Relaxed structures: Cu2CdGeSeS3

The Cu and Cd atoms of Cu2CdGeSeS3 were arranged in different patterns on the sites that they share. All patterns used one cell of 16 atoms with 6 of these sites, and the atoms and the lattice relaxed.

Cu2CdGeSeS3 (Cm), Cm order with 67% unlike pairs, relaxed in HSE06 (VASP):
{"group": "Cm", "cell": {"a": 7.921, "b": 7.88, "c": 6.626, "beta": 126.15}, "sites": [["Cd", "2a", 0.0002, 0, 0.0087], ["Cu", "4b", 0.4923, 0.2361, 0.4888], ["Ge", "2a", 0.0083, 0.5, 0.006], ["S", "2a", 0.1016, 0.5, 0.7462], ["S", "4b", 0.133, 0.2756, 0.2648], ["Se", "2a", 0.1393, 0, 0.7317]]}

Cu2CdGeSeS3 (Cm), Cm order with 67% unlike pairs, relaxed in PBEsol (Quantum ESPRESSO):
{"group": "Cm", "cell": {"a": 7.804, "b": 7.796, "c": 6.541, "beta": 126.08}, "sites": [["Cd", "2a", 0.0017, 0, 0.0109], ["Cu", "4b", 0.4915, 0.2352, 0.4885], ["Ge", "2a", 0.0085, 0.5, 0.0057], ["S", "2a", 0.1013, 0.5, 0.7366], ["S", "4b", 0.1371, 0.2723, 0.2738], ["Se", "2a", 0.1313, 0, 0.7222]]}

Cu2CdGeSeS3 (Cm), Cm order with 67% unlike pairs, relaxed in r2SCAN (VASP):
{"group": "Cm", "cell": {"a": 7.875, "b": 7.866, "c": 6.582, "beta": 126.18}, "sites": [["Cd", "2a", 0.0016, 0, 0.0107], ["Cu", "4b", 0.4914, 0.2354, 0.4885], ["Ge", "2a", 0.0086, 0.5, 0.0059], ["S", "2a", 0.1006, 0.5, 0.7399], ["S", "4b", 0.1356, 0.2746, 0.2702], ["Se", "2a", 0.1353, 0, 0.7261]]}

Cu2CdGeSeS3 (P1), P1 order with 67% unlike pairs, relaxed in HSE06 (VASP):
16
Lattice="2.7643 2.7351 -5.5324 2.7253 2.7404 5.5146 5.5428 -5.5286 -0.0242" pbc="T T T"
Ge 5.495 -0.003 -5.528
Cu 2.808 2.666 -5.47
Cu 5.607 -2.703 -2.859
Cd 8.228 -0.089 -2.826
S 6.85 -1.542 -1.276
Se 4.198 1.487 -1.311
Ge 8.247 -2.764 -0.017
Cu 5.56 -0.096 0.042
S 9.498 -1.386 1.25
S 3.981 -1.359 1.271
S 1.504 1.35 1.281
S 7.02 1.323 1.26
Cu 2.816 0.064 2.677
Cd 5.437 2.678 2.71
Se 6.95 -1.275 4.201
S 4.06 1.225 4.26

Cu2CdGeSeS3 (P1), P1 order with 67% unlike pairs, relaxed in PBEsol (Quantum ESPRESSO):
16
Lattice="2.7253 2.6975 -5.4875 2.6841 2.692 5.4631 5.4666 -5.4466 -0.02" pbc="T T T"
Cu 2.769 2.626 -5.412
Cu 5.54 -2.653 -2.834
Cd 8.106 -0.092 -2.809
S 6.694 -1.492 -1.281
Se 4.196 1.44 -1.319
Ge 8.127 -2.728 -0.021
Ge 8.099 2.69 -0.023
Cu 5.482 -0.1 0.053
S 3.95 -1.282 1.274
S 9.388 -1.311 1.252
S 6.896 1.236 1.263
S 1.458 1.265 1.285
Cu 2.786 0.067 2.651
Cd 5.352 2.628 2.677
Se 6.908 -1.286 4.146
S 3.94 1.228 4.205

Cu2CdGeSeS3 (P1), P1 order with 67% unlike pairs, relaxed in r2SCAN (VASP):
16
Lattice="2.7499 2.7225 -5.5244 2.709 2.7156 5.4994 5.512 -5.4909 -0.0191" pbc="T T T"
Cu 2.8 2.649 -5.451
Cu 5.581 -2.673 -2.849
Cd 8.175 -0.088 -2.827
S 6.776 -1.519 -1.279
Se 4.208 1.465 -1.319
Ge 8.2 -2.747 -0.018
Ge 8.174 2.717 -0.021
Cu 5.535 -0.1 0.051
S 3.969 -1.31 1.273
S 9.454 -1.337 1.251
S 1.487 1.301 1.283
S 6.973 1.275 1.261
Cu 2.804 0.069 2.672
Cd 5.398 2.654 2.695
Se 6.944 -1.284 4.183
S 3.999 1.223 4.242

Cu2CdGeSeS3 (P1), P1 order with 50% unlike pairs, relaxed in PBEsol (Quantum ESPRESSO):
16
Lattice="2.7512 2.7245 -5.3892 2.7076 2.7224 5.3655 5.4932 -5.4811 -0.0222" pbc="T T T"
Cu 8.226 -0.115 -2.8
Cu 5.559 -2.762 -2.705
S 6.972 -1.501 -1.492
Se 4.137 1.571 -1.397
Ge 2.763 -2.731 -0.014
Ge 8.132 -2.719 0.015
Cd 5.508 -0.155 0.022
Cu 0.047 0.031 0.072
S 9.439 -1.277 1.189
S 6.877 -4.086 1.323
S 7.035 1.357 1.369
S 3.985 -1.507 1.491
Cu 2.849 0.156 2.534
Cd 5.293 2.678 2.638
Se 6.827 -1.399 3.961
S 3.959 1.255 4.185

Cu2CdGeSeS3 (P1), P1 order with 50% unlike pairs, relaxed in r2SCAN (VASP):
16
Lattice="2.7761 2.7494 -5.4223 2.7337 2.7486 5.4 5.5409 -5.5289 -0.0222" pbc="T T T"
Cu 5.6 -2.781 -2.719
S 7.049 -1.53 -1.488
Se 4.161 1.581 -1.389
Ge 2.784 -2.757 -0.007
Ge 8.211 -2.74 0.011
Cd 5.567 -0.162 0.023
Cu 0.047 0.039 0.068
S 9.504 -1.306 1.192
S 6.964 -4.099 1.312
S 7.1 1.39 1.367
S 4.007 -1.53 1.478
Cu 5.531 -2.863 2.601
Cu 2.87 0.156 2.557
Cd 5.336 2.709 2.659
Se 6.868 -1.386 4.001
S 4.02 1.253 4.223

Cu2CdGeSeS3 (Cm), Cm order with 50% unlike pairs, relaxed in HSE06 (VASP):
{"group": "Cm", "cell": {"a": 11.011, "b": 7.757, "c": 7.853, "beta": 90.37}, "sites": [["Cd", "4b", 0.2589, 0.2563, 0.2515], ["Cu", "2a", 0.4919, 0.5, 0.9686], ["Cu", "2a", 0.496, 0, 0.5079], ["Cu", "4b", 0.2509, 0.2364, 0.7509], ["Ge", "2a", 0.499, 0.5, 0.5214], ["Ge", "2a", 0.4999, 0, 0.991], ["S", "2a", 0.1023, 0.5, 0.2439], ["S", "2a", 0.125, 0, 0.7421], ["S", "4b", 0.3829, 0.2383, 0.9833], ["S", "4b", 0.3835, 0.2602, 0.5211], ["Se", "2a", 0.1025, 0, 0.254], ["Se", "2a", 0.131, 0.5, 0.7578]]}

Cu2CdGeSeS3 (Cm), Cm order with 50% unlike pairs, relaxed in PBEsol (Quantum ESPRESSO):
{"group": "Cm", "cell": {"a": 10.931, "b": 7.617, "c": 7.747, "beta": 90.3}, "sites": [["Cd", "4b", 0.2597, 0.2567, 0.2524], ["Cu", "2a", 0.4913, 0.5, 0.9669], ["Cu", "2a", 0.4947, 0, 0.5059], ["Cu", "4b", 0.2516, 0.236, 0.7512], ["Ge", "2a", 0.0002, 0.5, 0.9903], ["Ge", "2a", 0.5, 0.5, 0.5227], ["S", "2a", 0.1014, 0.5, 0.2518], ["S", "2a", 0.129, 0, 0.7503], ["S", "4b", 0.381, 0.2462, 0.9796], ["S", "4b", 0.3819, 0.2521, 0.5251], ["Se", "2a", 0.1013, 0, 0.2458], ["Se", "2a", 0.1336, 0.5, 0.7494]]}

Cu2CdGeSeS3 (Cm), Cm order with 50% unlike pairs, relaxed in r2SCAN (VASP):
{"group": "Cm", "cell": {"a": 10.994, "b": 7.691, "c": 7.81, "beta": 90.28}, "sites": [["Cd", "4b", 0.2595, 0.2567, 0.2518], ["Cu", "2a", 0.4912, 0.5, 0.9676], ["Cu", "2a", 0.4947, 0, 0.5071], ["Cu", "4b", 0.2514, 0.2357, 0.7511], ["Ge", "2a", 0.0002, 0.5, 0.9902], ["Ge", "2a", 0.4996, 0.5, 0.523], ["S", "2a", 0.1009, 0.5, 0.2483], ["S", "2a", 0.1274, 0, 0.7469], ["S", "4b", 0.3822, 0.2427, 0.9802], ["S", "4b", 0.3828, 0.2556, 0.5239], ["Se", "2a", 0.1014, 0, 0.2497], ["Se", "2a", 0.1327, 0.5, 0.7532]]}
